Mn3BN3 (P4/mmm)

Mn3BN3 was modelled from Zn3BN3 (P4/mmm; itself made from Ca3BN3 by substitution) by replacing Zn by Mn.

PBEsol: plane-wave DFT (VASP), gave the structure
r2SCAN: meta-GGA DFT (our DFT code), at the PBEsol geometry
rVV10: plane-wave DFT (our DFT code), relaxed for itself

Computing times, on virtual CPUs of a shared Intel Xeon (Granite Rapids) server
Method | k-points | One run
PBEsol (VASP) | 12×12×5 | not given
rVV10 (our DFT code) | 12×12×5 | 1.7 min on 1 CPU
r2SCAN (our DFT code) | 12×12×5 | 2.1 min on 1 CPU
One run is the wall time to compute the 7-atom cell from scratch, at fixed geometry with those k-points, plus any analysis of its bands, orbitals and charges, which differs between methods.

A machine-learned potential finds that this structure, once disturbed, distorts and gains at least 100 meV per atom. The density of states is a broadened average over interpolated bands, and can be 20% or more from the value at the Fermi level itself. The formation energy's elemental references include antiferromagnetic fcc Mn. Bulk Mn3BN3 was computed with parallel spins. At its relaxed geometry under PBEsol, the lower of two antiparallel starts ends about 55 meV per magnetic atom higher, and no other order was tried.

The crystal is tetragonal (P4/mmm). Its primitive cell in extended XYZ format, in Å:
7
Lattice="2.9307 0 0 0 2.9307 0 0 0 6.8426" pbc="T T T"
B 0 0 3.421
N 0 0 4.836
N 0 0 2.007
N 1.465 1.465 0
Mn 0 0 0
Mn 1.465 1.465 4.817
Mn 1.465 1.465 2.025

Formation energy (eV/atom): PBEsol gives −0.200, rVV10 gives −0.096
Spin moment per atom (μB): PBEsol gives 1.20, r2SCAN gives 1.53, rVV10 gives 1.37
Volume per atom (Å³): PBEsol gives 8.40, rVV10 gives 9.24
Density of states at E_F (states/eV per atom): PBEsol gives 0.64, r2SCAN gives 0.44, rVV10 gives 0.64

It has no band gap in PBEsol, and the states at the Fermi level are mainly Mn d. The machine-learned potential SevenNet-0 has no result, as it relaxes the crystal to another structure.